Zr6InZn (Pm-3)

Zr6InZn was derived from Zr6InAl (Pm-3) by replacing Al by Zn.

The geometry is from r2SCAN (our DFT code, 500 eV cutoff) under symmetry constraints. Values from the hybrid HSE06 (our DFT code) and PBEsol (our DFT code) follow a separate relaxation.

Computing times, on virtual CPUs of a shared AMD EPYC server
Method | k-points | One run
r2SCAN (our DFT code) | 7×7×7 | 41 s on 1 CPU
PBEsol (our DFT code) | 7×7×7 | 22 s on 1 CPU
rSCAN (VASP) | 7×7×7 | not given
HSE06 (our DFT code) | 6×6×6 | 56 s on 6 CPUs
One run is the wall time to compute the 8-atom cell from scratch, at fixed geometry with those k-points, plus any analysis of its bands, orbitals and charges, which differs between methods.

The resistivity is only the part that phonons cause in a perfect, ordered crystal, by the Boltzmann equation with harmonic phonons and no thermal expansion. In tests, half of 74 compounds measured 1.1 to 2 times r2SCAN's value, or 1.2 to 2.1 times PBEsol's, in part from their defects. A quarter measured more, carbides often several times as much, and a few about a third less than was computed. HSE06 tends to make a metal's bands too wide and its moments too large, so a GGA is often nearer to measurement. The density of states is a broadened average over interpolated bands, and can be 20% or more from the value at the Fermi level itself.

The crystal is cubic (Pm-3). Its primitive cell in extended XYZ format, in Å:
8
Lattice="5.5675 0 0 0 5.5675 0 0 0 5.5675" pbc="T T T"
Zn 2.784 2.784 2.784
Zr 1.412 0 2.784
Zr 4.156 0 2.784
Zr 2.784 1.412 0
Zr 2.784 4.156 0
Zr 0 2.784 1.412
Zr 0 2.784 4.156
In 0 0 0

At 0 K, r2SCAN finds no imaginary vibration in a supercell of 64 atoms.

Property | Method and value
Formation energy (eV/atom) | r2SCAN gives −0.212, HSE06 gives −0.165, PBEsol gives −0.213
Volume per atom (Å³) | r2SCAN gives 21.57, HSE06 gives 21.59, PBEsol gives 20.77
Resistivity from phonons at 300 K (mean over directions), in μΩ cm | r2SCAN gives 29.4, PBEsol gives 28.6
Bulk modulus (GPa) | PBEsol gives 107
Density of states at E_F (states/eV per atom) | r2SCAN gives 0.60, HSE06 gives 0.40, PBEsol gives 0.65
Shear modulus (GPa) | PBEsol gives 60

It has no band gap in r2SCAN, and the states at the Fermi level are mainly Zr d. It has none in HSE06 either. The machine-learned potential SevenNet-l3i5 disagrees on the shear modulus, giving 24 GPa.